Relaxed structures: HgMnO3

One point defect at a time was put into HgMnO3: O vacancy; Hg-on-Mn antisite; Hg vacancy. The perfect cell has 40 atoms. Its lattice was held, and the atoms relaxed.

HgMnO3 (R-3), spin-polarized, relaxed in r2SCAN:
{"group": "R-3", "cell": {"a": 5.138, "c": 15.459}, "sites": [["Hg", "6c", 0, 0, 0.1301], ["Mn", "6c", 0, 0, 0.3373], ["O", "18f", 0.008, 0.6122, 0.9318]]}

HgMnO3 (R-3), spin-polarized, relaxed in PBEsol:
{"group": "R-3", "cell": {"a": 5.104, "c": 15.479}, "sites": [["Hg", "6c", 0, 0, 0.1314], ["Mn", "6c", 0, 0, 0.3377], ["O", "18f", 0.0079, 0.3957, 0.9324]]}

HgMnO3 (R-3), spin-polarized, relaxed in r2SCAN+rVV10:
{"group": "R-3", "cell": {"a": 5.127, "c": 15.34}, "sites": [["Hg", "6c", 0, 0, 0.13], ["Mn", "6c", 0, 0, 0.3375], ["O", "18f", 0.0079, 0.3964, 0.9313]]}

A neutral O vacancy in HgMnO3 (R-3), 40-atom cell, spin-polarized, relaxed in r2SCAN:
39
Lattice="-5.1385 2.9667 -5.153 5.1385 2.9667 -5.153 0 -5.9334 -5.153" pbc="T T T"
Hg 0.021 0.05 -13.42
O 0.979 -1.208 -11.407
O -1.576 -0.305 -11.365
O 0.434 1.453 -11.142
Mn 2.566 -1.463 -10.373
Mn -0.046 3.079 -10.359
Mn -2.609 -1.537 -10.34
Mn -0.045 -0.134 -10.253
O 1.949 -2.902 -9.283
O -1.032 -1.381 -9.294
O -0.998 4.314 -9.309
O -3.141 -2.972 -9.232
O 4.068 -1.206 -9.201
O -3.49 -0.262 -9.207
O 1.52 -0.291 -9.219
O 1.446 3.207 -9.187
Hg -1.875 1.461 -8.893
Hg 2.567 1.494 -8.324
Hg -0.038 -3.018 -8.159
Hg 2.576 -1.484 -7.186
Hg -0.111 2.952 -7.176
Hg -2.73 -1.374 -7.145
O 0.599 -1.531 -6.159
O 3.524 0.327 -6.229
O -4.092 1.162 -6.209
O 1.013 1.261 -6.228
O -2.091 2.892 -6.197
O 3.161 2.996 -6.216
O 0.912 -4.205 -6.137
O -1.562 -3.102 -6.14
O -1.59 0.219 -6.15
Mn 0.028 0.004 -5.197
Mn -2.566 1.445 -5.095
Mn 2.535 1.546 -5.116
Mn 0.006 -2.943 -5.03
O 1.591 0.224 -4.121
O -0.969 1.213 -4.109
O -0.526 -1.424 -4.036
Hg 0.147 -0.075 -2.082

A neutral O vacancy in HgMnO3 (R-3), 40-atom cell, spin-polarized, relaxed in PBEsol:
39
Lattice="-5.1044 2.947 -5.1595 5.1044 2.947 -5.1595 0 -5.894 -5.1595" pbc="T T T"
Hg 0.033 0.056 -13.414
O 0.964 -1.207 -11.412
O -1.566 -0.297 -11.358
O 0.43 1.444 -11.14
Mn -2.587 -1.525 -10.354
Mn 2.55 -1.454 -10.398
Mn -0.046 3.057 -10.367
Mn -0.039 -0.133 -10.263
O -3.114 -2.954 -9.254
O 1.938 -2.879 -9.298
O -1.022 -1.36 -9.301
O -0.987 4.302 -9.335
O 4.046 -1.2 -9.231
O -3.465 -0.258 -9.224
O 1.519 -0.287 -9.242
O 1.444 3.191 -9.207
Hg -1.873 1.449 -8.898
Hg 2.55 1.484 -8.301
Hg -0.042 -3.003 -8.166
Hg 2.559 -1.481 -7.22
Hg -2.716 -1.368 -7.167
Hg -0.117 2.922 -7.229
O -1.548 -3.089 -6.154
O 0.597 -1.518 -6.159
O -1.579 0.216 -6.155
O 3.491 0.31 -6.207
O -4.07 1.153 -6.213
O 1.004 1.255 -6.223
O -2.072 2.877 -6.192
O 3.133 2.971 -6.223
O 0.915 -4.175 -6.139
Mn 0.025 0.003 -5.212
Mn -2.551 1.436 -5.103
Mn 2.513 1.534 -5.11
Mn 0.008 -2.924 -5.036
O -0.527 -1.418 -4.052
O 1.577 0.228 -4.124
O -0.966 1.201 -4.125
Hg 0.143 -0.067 -2.097

A neutral O vacancy in HgMnO3 (R-3), 40-atom cell, spin-polarized, relaxed in r2SCAN+rVV10:
39
Lattice="-5.1274 2.9603 -5.1134 5.1274 2.9603 -5.1134 0 -5.9206 -5.1134" pbc="T T T"
Hg 0.021 0.055 -13.31
O 0.98 -1.202 -11.322
O -1.571 -0.309 -11.288
O 0.433 1.447 -11.059
Mn -2.606 -1.535 -10.267
Mn 2.559 -1.457 -10.291
Mn -0.046 3.067 -10.279
Mn -0.051 -0.13 -10.163
O -3.138 -2.97 -9.163
O 1.948 -2.897 -9.202
O -1.036 -1.383 -9.215
O -0.993 4.303 -9.227
O 4.059 -1.198 -9.118
O -3.482 -0.257 -9.131
O 1.51 -0.293 -9.132
O 1.445 3.202 -9.112
Hg -1.87 1.458 -8.816
Hg 2.561 1.491 -8.261
Hg -0.035 -3.016 -8.095
Hg 2.572 -1.481 -7.123
Hg -2.723 -1.375 -7.095
Hg -0.106 2.955 -7.114
O 3.52 0.331 -6.19
O -4.078 1.143 -6.18
O 1.015 1.259 -6.188
O -2.095 2.886 -6.17
O 3.157 2.993 -6.172
O 0.906 -4.194 -6.096
O -1.564 -3.091 -6.093
O 0.593 -1.527 -6.12
O -1.579 0.223 -6.122
Mn 0.029 0.006 -5.162
Mn -2.561 1.44 -5.063
Mn 2.533 1.542 -5.073
Mn 0.005 -2.934 -4.986
O 1.593 0.22 -4.082
O -0.968 1.21 -4.077
O -0.524 -1.418 -3.998
Hg 0.146 -0.08 -2.06

A neutral Hg-on-Mn antisite in HgMnO3 (R-3), 40-atom cell, spin-polarized, relaxed in r2SCAN:
{"group": "R3", "cell": {"a": 10.277, "c": 15.459}, "sites": [["Hg", "3a", 0, 0, 0.1404], ["Hg", "3a", 0, 0, 0.3533], ["Hg", "3a", 0, 0, 0.8657], ["Hg", "9b", 0.0053, 0.5037, 0.8723], ["Hg", "9b", 0.1612, 0.8226, 0.4615], ["Mn", "3a", 0, 0, 0.6604], ["Mn", "9b", 0.0009, 0.4995, 0.3345], ["Mn", "9b", 0.0152, 0.5076, 0.6623], ["O", "9b", 0.028, 0.1634, 0.7331], ["O", "9b", 0.0316, 0.3618, 0.5977], ["O", "9b", 0.0328, 0.8629, 0.5967], ["O", "9b", 0.0336, 0.6672, 0.7325], ["O", "9b", 0.1423, 0.6741, 0.5941], ["O", "9b", 0.153, 0.4842, 0.7289], ["O", "9b", 0.1726, 0.4594, 0.083], ["O", "9b", 0.1814, 0.143, 0.2636]]}

A neutral Hg-on-Mn antisite in HgMnO3 (R-3), 40-atom cell, spin-polarized, relaxed in PBEsol (doubtful):
{"group": "R3", "cell": {"a": 10.209, "c": 15.479}, "sites": [["Hg", "3a", 0, 0, 0.1485], ["Hg", "3a", 0, 0, 0.3742], ["Hg", "3a", 0, 0, 0.8648], ["Hg", "9b", 0.0169, 0.518, 0.8725], ["Hg", "9b", 0.1616, 0.824, 0.4581], ["Mn", "3a", 0, 0, 0.6566], ["Mn", "9b", 0.0169, 0.5092, 0.6622], ["Mn", "9b", 0.1646, 0.3342, 0.6654], ["O", "9b", 0.029, 0.3609, 0.5986], ["O", "9b", 0.0317, 0.164, 0.7305], ["O", "9b", 0.0346, 0.8656, 0.5951], ["O", "9b", 0.0353, 0.6705, 0.7297], ["O", "9b", 0.1389, 0.6748, 0.5902], ["O", "9b", 0.1628, 0.4397, 0.0909], ["O", "9b", 0.165, 0.4916, 0.7223], ["O", "9b", 0.1807, 0.1404, 0.2699]]}

A neutral Hg-on-Mn antisite in HgMnO3 (R-3), 40-atom cell, spin-polarized, relaxed in r2SCAN+rVV10:
{"group": "R3", "cell": {"a": 10.255, "c": 15.34}, "sites": [["Hg", "3a", 0, 0, 0.141], ["Hg", "3a", 0, 0, 0.3546], ["Hg", "3a", 0, 0, 0.8657], ["Hg", "9b", 0.0067, 0.5045, 0.8729], ["Hg", "9b", 0.1609, 0.8226, 0.461], ["Mn", "3a", 0, 0, 0.66], ["Mn", "9b", 0.0009, 0.4998, 0.3344], ["Mn", "9b", 0.0155, 0.5074, 0.6622], ["O", "9b", 0.0284, 0.1635, 0.7334], ["O", "9b", 0.0323, 0.3622, 0.5968], ["O", "9b", 0.0326, 0.8629, 0.5958], ["O", "9b", 0.0342, 0.667, 0.7332], ["O", "9b", 0.1418, 0.6738, 0.5934], ["O", "9b", 0.1534, 0.4842, 0.7292], ["O", "9b", 0.1723, 0.4587, 0.0837], ["O", "9b", 0.1812, 0.1419, 0.2637]]}

A neutral Hg vacancy in HgMnO3 (R-3), 40-atom cell, spin-polarized, relaxed in r2SCAN:
{"group": "R3", "cell": {"a": 10.277, "c": 15.459}, "sites": [["Hg", "3a", 0, 0, 0.8655], ["Hg", "9b", 0.0068, 0.5053, 0.1316], ["Hg", "9b", 0.0345, 0.5124, 0.8649], ["Mn", "3a", 0, 0, 0.3388], ["Mn", "3a", 0, 0, 0.658], ["Mn", "9b", 0.0027, 0.5019, 0.3371], ["Mn", "9b", 0.0076, 0.5022, 0.6648], ["O", "9b", 0.0033, 0.6997, 0.0696], ["O", "9b", 0.0044, 0.2005, 0.0667], ["O", "9b", 0.0228, 0.851, 0.5981], ["O", "9b", 0.0248, 0.161, 0.7329], ["O", "9b", 0.0341, 0.3607, 0.5971], ["O", "9b", 0.139, 0.6673, 0.5993], ["O", "9b", 0.1677, 0.1309, 0.2696], ["O", "9b", 0.1734, 0.0338, 0.4037]]}

A neutral Hg vacancy in HgMnO3 (R-3), 40-atom cell, spin-polarized, relaxed in PBEsol:
{"group": "R3", "cell": {"a": 10.209, "c": 15.479}, "sites": [["Hg", "3a", 0, 0, 0.8648], ["Hg", "9b", 0.006, 0.5042, 0.1328], ["Hg", "9b", 0.0316, 0.5115, 0.864], ["Mn", "3a", 0, 0, 0.3378], ["Mn", "3a", 0, 0, 0.6572], ["Mn", "9b", 0.0018, 0.5008, 0.338], ["Mn", "9b", 0.0065, 0.5017, 0.6646], ["O", "9b", 0.0031, 0.6995, 0.0694], ["O", "9b", 0.0046, 0.2022, 0.0662], ["O", "9b", 0.0244, 0.8526, 0.5984], ["O", "9b", 0.0247, 0.1607, 0.7323], ["O", "9b", 0.0338, 0.3609, 0.5978], ["O", "9b", 0.139, 0.6677, 0.6004], ["O", "9b", 0.1675, 0.1322, 0.27], ["O", "9b", 0.1722, 0.033, 0.4023]]}

A neutral Hg vacancy in HgMnO3 (R-3), 40-atom cell, spin-polarized, relaxed in r2SCAN+rVV10:
{"group": "R3", "cell": {"a": 10.255, "c": 15.34}, "sites": [["Hg", "3a", 0, 0, 0.8657], ["Hg", "9b", 0.0064, 0.505, 0.1315], ["Hg", "9b", 0.034, 0.5124, 0.8653], ["Mn", "3a", 0, 0, 0.339], ["Mn", "3a", 0, 0, 0.6578], ["Mn", "9b", 0.0024, 0.5021, 0.3373], ["Mn", "9b", 0.0077, 0.5021, 0.6647], ["O", "9b", 0.0035, 0.6999, 0.0701], ["O", "9b", 0.0038, 0.1989, 0.067], ["O", "9b", 0.0221, 0.8506, 0.5976], ["O", "9b", 0.0252, 0.1612, 0.7335], ["O", "9b", 0.0343, 0.3607, 0.5968], ["O", "9b", 0.1385, 0.6672, 0.5985], ["O", "9b", 0.1679, 0.13, 0.2689], ["O", "9b", 0.1736, 0.0341, 0.4043]]}
